Relaxed structures: Ca3MgC6

In Ca3MgC6, every C atom was replaced by Si or Ge. Each began in the structure of Ca3MgC6, and the atoms and the lattice relaxed within its symmetry.

Ca3MgC6 (Pm), relaxed in HISS:
{"group": "Pm", "cell": {"a": 5.668, "b": 4.125, "c": 6.752, "beta": 92.87}, "sites": [["C", "1a", 0.1696, 0, 0.8844], ["C", "1a", 0.7934, 0, 0.0984], ["C", "1a", 0.9813, 0, 0.993], ["C", "1b", 0.3077, 0.5, 0.4324], ["C", "1b", 0.5254, 0.5, 0.5139], ["C", "1b", 0.7355, 0.5, 0.5997], ["Ca", "1a", 0.3952, 0, 0.2288], ["Ca", "1a", 0.585, 0, 0.7603], ["Ca", "1b", 0.9111, 0.5, 0.2726], ["Mg", "1b", 0.0958, 0.5, 0.7165]]}

Ca3MgSi6 (Pm), unstable to distortion according to a learned potential, relaxed in PBEsol:
{"group": "Pm", "cell": {"a": 6.395, "b": 4.103, "c": 9.104, "beta": 91.69}, "sites": [["Ca", "1a", 0.2407, 0, 0.6525], ["Ca", "1a", 0.7358, 0, 0.4396], ["Ca", "1b", 0.2187, 0.5, 0.0481], ["Mg", "1b", 0.7213, 0.5, 0.8611], ["Si", "1a", 0.1658, 0, 0.3255], ["Si", "1a", 0.8716, 0, 0.1404], ["Si", "1a", 0.9717, 0, 0.896], ["Si", "1b", 0.3777, 0.5, 0.3655], ["Si", "1b", 0.5379, 0.5, 0.6002], ["Si", "1b", 0.6589, 0.5, 0.1711]]}

Ca3MgSi6 (Pm), unstable to distortion according to a learned potential, relaxed in HSE06:
{"group": "Pm", "cell": {"a": 6.515, "b": 4.152, "c": 9.045, "beta": 91.22}, "sites": [["Ca", "1a", 0.239, 0, 0.6551], ["Ca", "1a", 0.7381, 0, 0.4531], ["Ca", "1b", 0.2245, 0.5, 0.0399], ["Mg", "1b", 0.7382, 0.5, 0.849], ["Si", "1a", 0.1615, 0, 0.3265], ["Si", "1a", 0.8695, 0, 0.1445], ["Si", "1a", 0.9725, 0, 0.8995], ["Si", "1b", 0.3774, 0.5, 0.3623], ["Si", "1b", 0.524, 0.5, 0.6008], ["Si", "1b", 0.6553, 0.5, 0.1694]]}

Ca3MgSi6 (Pm), unstable to distortion according to a learned potential, relaxed in HISS:
{"group": "Pm", "cell": {"a": 6.517, "b": 4.149, "c": 9.021, "beta": 91.15}, "sites": [["Ca", "1a", 0.2383, 0, 0.656], ["Ca", "1a", 0.7379, 0, 0.4561], ["Ca", "1b", 0.2259, 0.5, 0.0379], ["Mg", "1b", 0.7432, 0.5, 0.8449], ["Si", "1a", 0.1602, 0, 0.327], ["Si", "1a", 0.8688, 0, 0.1456], ["Si", "1a", 0.9734, 0, 0.9011], ["Si", "1b", 0.3773, 0.5, 0.3615], ["Si", "1b", 0.5207, 0.5, 0.6005], ["Si", "1b", 0.6542, 0.5, 0.1692]]}

Ca3MgGe6 (Pm), unstable to distortion according to a learned potential, relaxed in PBEsol:
{"group": "Pm", "cell": {"a": 6.633, "b": 4.269, "c": 9.23, "beta": 91.18}, "sites": [["Ca", "1a", 0.2478, 0, 0.6607], ["Ca", "1a", 0.7252, 0, 0.4478], ["Ca", "1b", 0.2087, 0.5, 0.0503], ["Ge", "1a", 0.1539, 0, 0.3433], ["Ge", "1a", 0.8697, 0, 0.1474], ["Ge", "1a", 0.9811, 0, 0.895], ["Ge", "1b", 0.3809, 0.5, 0.3586], ["Ge", "1b", 0.5281, 0.5, 0.606], ["Ge", "1b", 0.6508, 0.5, 0.1502], ["Mg", "1b", 0.7539, 0.5, 0.8407]]}

Ca3MgGe6 (Pm), unstable to distortion according to a learned potential, relaxed in HSE06:
{"group": "Pm", "cell": {"a": 6.748, "b": 4.309, "c": 9.185, "beta": 91.08}, "sites": [["Ca", "1a", 0.2497, 0, 0.6612], ["Ca", "1a", 0.7306, 0, 0.4624], ["Ca", "1b", 0.213, 0.5, 0.0415], ["Ge", "1a", 0.1508, 0, 0.3412], ["Ge", "1a", 0.866, 0, 0.1487], ["Ge", "1a", 0.9795, 0, 0.8951], ["Ge", "1b", 0.3788, 0.5, 0.3581], ["Ge", "1b", 0.5208, 0.5, 0.608], ["Ge", "1b", 0.646, 0.5, 0.1517], ["Mg", "1b", 0.7649, 0.5, 0.832]]}

Ca3MgGe6 (Pm), unstable to distortion according to a learned potential, relaxed in HISS:
{"group": "Pm", "cell": {"a": 6.718, "b": 4.291, "c": 9.172, "beta": 91.12}, "sites": [["Ca", "1a", 0.2499, 0, 0.6619], ["Ca", "1a", 0.7315, 0, 0.4638], ["Ca", "1b", 0.2147, 0.5, 0.0395], ["Ge", "1a", 0.1503, 0, 0.3407], ["Ge", "1a", 0.8657, 0, 0.1486], ["Ge", "1a", 0.9791, 0, 0.8963], ["Ge", "1b", 0.3784, 0.5, 0.3583], ["Ge", "1b", 0.5199, 0.5, 0.607], ["Ge", "1b", 0.6452, 0.5, 0.1533], ["Mg", "1b", 0.7654, 0.5, 0.8305]]}
